Relaxed structures: GaAlAs2

The Al and Ga atoms of GaAlAs2 were arranged in different patterns on the sites that they share. All patterns used one cell of 16 atoms with 8 of these sites, and the atoms and the lattice relaxed.

GaAlAs2 (Pmc21), relaxed in PBE (GPAW):
{"group": "Pmc2_1", "cell": {"a": 4.058, "b": 7.022, "c": 6.677}, "sites": [["Al", "2a", 0, 0.1667, 0.5004], ["As", "2a", 0, 0.1654, 0.1272], ["As", "2b", 0.5, 0.3318, 0.6243], ["Ga", "2b", 0.5, 0.3333, 0.9996]]}

GaAlAs2 (Cm), Cm order, relaxed in PBE (GPAW):
{"group": "Cm", "cell": {"a": 13.352, "b": 8.112, "c": 9.691, "beta": 133.53}, "sites": [["Al", "2a", 0.041, 0, 0.0826], ["Al", "2a", 0.458, 0, 0.4157], ["Al", "4b", 0.2906, 0.2501, 0.5817], ["As", "2a", 0.1452, 0.5, 0.4171], ["As", "2a", 0.1459, 0, 0.4157], ["As", "2a", 0.2285, 0.5, 0.0824], ["As", "2a", 0.2286, 0, 0.084], ["As", "4b", 0.3951, 0.2511, 0.9146], ["As", "4b", 0.4771, 0.2488, 0.5814], ["Ga", "2a", 0.041, 0.5, 0.0824], ["Ga", "2a", 0.4585, 0.5, 0.4163], ["Ga", "4b", 0.2078, 0.2495, 0.9152]]}

GaAlAs2 (Cm), P3m1 order, relaxed in PBE (GPAW):
{"group": "Cm", "cell": {"a": 7.027, "b": 4.056, "c": 6.674, "beta": 90.0}, "sites": [["Al", "2a", 0.4179, 0, 0.4989], ["As", "2a", 0.0845, 0, 0.3762], ["As", "2a", 0.4177, 0, 0.8726], ["Ga", "2a", 0.0844, 0, 0.0009]]}
